Computed properties of B7N6As (R3m)

This crystal was derived from B7N6P (R3m; itself made from BN by substitution) by replacing P by As.

r2SCAN: meta-GGA DFT (our DFT code), gave the structure
PBEsol: plane-wave DFT (our DFT code), relaxed for itself
PET-OMat-S: machine-learned potential, relaxed for itself

Computing times, on virtual CPUs of a shared AMD EPYC server
Method | k-points | One run
r2SCAN (our DFT code) | 14×14×14 | 4 min on 1 CPU
PBEsol (our DFT code) | 14×14×14 | 2.5 min on 1 CPU
rSCAN (VASP) | 14×14×14 | not given
HSE06 (our DFT code) | 13×13×13 | 68 s on 16 CPUs
PET-OMat-S | n/a | under 1 s on 1 CPU
One run is the wall time to compute the 14-atom cell from scratch, at fixed geometry with those k-points, plus any analysis of its bands, orbitals and charges, which differs between methods.

An atom moved by 1.1 Å as the cell relaxed, so its bonds may not be those that it was built with. A machine-learned potential finds that this structure, once disturbed, distorts and gains at least 95 meV per atom. The density of states is a broadened average over interpolated bands, and can be 20% or more from the value at the Fermi level itself. The k-mesh alone can make changes of about 3% in the density of states, so its trend here is hardly resolved.

The crystal is trigonal (R3m). Its primitive cell in fractional coordinates:
a, b, c = 2.56, 2.56, 18.192 Å; α, β, γ = 94.03°, 94.03°, 60°
B 0.0214 0.0214 0.0642
B 0.3171 0.3171 0.9514
B 0.5459 0.5459 0.6376
B 0.8412 0.8412 0.5235
B 0.1362 0.1362 0.4087
B 0.4313 0.4313 0.2939
B 0.7264 0.7264 0.1791
N 0.3451 0.3451 0.0352
N 0.87 0.87 0.6099
N 0.1649 0.1649 0.4946
N 0.4599 0.4599 0.3798
N 0.755 0.755 0.265
N 0.05 0.05 0.1501
As 0.5857 0.5857 0.757

At 0 K, r2SCAN finds no imaginary vibration at the zone centre, though PBEsol finds it unstable against strain.

Property | r2SCAN | PBEsol | PET-OMat-S
Formation energy (eV/atom) | −0.855 | −0.895 | −0.819
Volume per atom (Å³) | 7.35 | 7.19 | 7.50
Density of states within 0.4 eV of E_F (states/eV per atom) | 0.06 | 0.06 | n/a
Highest phonon at Γ (cm⁻¹) | 1279 | 1255 | 1198

It has no band gap in r2SCAN, and the states at the Fermi level are mainly B p, B s and As p. It has none in HSE06 either.